Relaxed structures: Ga2PAs

In Ga2PAs, every Ga atom was replaced by Al or In. Each began in the structure of Ga2PAs, and the atoms and the lattice relaxed within its symmetry.

Ga2PAs (Pm), relaxed in PBEsol:
{"group": "Pm", "cell": {"a": 6.792, "b": 3.923, "c": 9.609, "beta": 90.02}, "sites": [["As", "1a", 0.0002, 0, 0.7474], ["As", "1a", 0.6646, 0, 0.0834], ["As", "1b", 0.1688, 0.5, 0.0869], ["Ga", "1a", 0.3401, 0, 0.6648], ["Ga", "1a", 0.6656, 0, 0.3379], ["Ga", "1a", 0, 0, 0.0006], ["Ga", "1b", 0.1677, 0.5, 0.3419], ["Ga", "1b", 0.5002, 0.5, 0.9924], ["Ga", "1b", 0.8265, 0.5, 0.6622], ["P", "1a", 0.3347, 0, 0.4196], ["P", "1b", 0.4998, 0.5, 0.7465], ["P", "1b", 0.8319, 0.5, 0.4165]]}

Ga2PAs (Pm), relaxed in r2SCAN:
{"group": "Pm", "cell": {"a": 6.806, "b": 3.931, "c": 9.627, "beta": 90.01}, "sites": [["As", "1a", 0.0002, 0, 0.7475], ["As", "1a", 0.6648, 0, 0.0834], ["As", "1b", 0.1686, 0.5, 0.0866], ["Ga", "1a", 0.3398, 0, 0.6648], ["Ga", "1a", 0.6657, 0, 0.3377], ["Ga", "1a", 0.9999, 0, 0.0005], ["Ga", "1b", 0.1676, 0.5, 0.3415], ["Ga", "1b", 0.5001, 0.5, 0.9928], ["Ga", "1b", 0.8267, 0.5, 0.6624], ["P", "1a", 0.3347, 0, 0.4195], ["P", "1b", 0.4999, 0.5, 0.7467], ["P", "1b", 0.832, 0.5, 0.4167]]}

In2PAs (Pm), relaxed in PBEsol:
{"group": "Pm", "cell": {"a": 7.324, "b": 4.229, "c": 10.364, "beta": 90.02}, "sites": [["As", "1a", 0.0004, 0, 0.7477], ["As", "1a", 0.6646, 0, 0.0839], ["As", "1b", 0.1689, 0.5, 0.0873], ["In", "1a", 0.3394, 0, 0.6648], ["In", "1a", 0.6657, 0, 0.3376], ["In", "1a", 0, 0, 0.0006], ["In", "1b", 0.1675, 0.5, 0.3414], ["In", "1b", 0.5001, 0.5, 0.9928], ["In", "1b", 0.8272, 0.5, 0.6624], ["P", "1a", 0.3345, 0, 0.419], ["P", "1b", 0.4996, 0.5, 0.7465], ["P", "1b", 0.8321, 0.5, 0.4161]]}

In2PAs (Pm), relaxed in r2SCAN:
{"group": "Pm", "cell": {"a": 7.355, "b": 4.247, "c": 10.406, "beta": 90.01}, "sites": [["As", "1a", 0.0004, 0, 0.7477], ["As", "1a", 0.6647, 0, 0.0838], ["As", "1b", 0.1687, 0.5, 0.087], ["In", "1a", 0, 0, 0.0005], ["In", "1a", 0.3391, 0, 0.6649], ["In", "1a", 0.6658, 0, 0.3374], ["In", "1b", 0.1675, 0.5, 0.341], ["In", "1b", 0.5, 0.5, 0.9932], ["In", "1b", 0.8275, 0.5, 0.6626], ["P", "1a", 0.3345, 0, 0.4189], ["P", "1b", 0.4996, 0.5, 0.7467], ["P", "1b", 0.8321, 0.5, 0.4162]]}

Al2PAs (Pm), held on the lattice of Ga2PAs, relaxed in PBEsol:
{"group": "Pm", "cell": {"a": 6.792, "b": 3.923, "c": 9.609, "beta": 90.02}, "sites": [["Al", "1a", 0, 0, 0.0004], ["Al", "1a", 0.3399, 0, 0.6647], ["Al", "1a", 0.6657, 0, 0.3379], ["Al", "1b", 0.1676, 0.5, 0.3418], ["Al", "1b", 0.5, 0.5, 0.9929], ["Al", "1b", 0.8268, 0.5, 0.6622], ["As", "1a", 0.0004, 0, 0.7472], ["As", "1a", 0.6646, 0, 0.0838], ["As", "1b", 0.1687, 0.5, 0.0874], ["P", "1a", 0.3346, 0, 0.4191], ["P", "1b", 0.4996, 0.5, 0.7464], ["P", "1b", 0.832, 0.5, 0.4161]]}
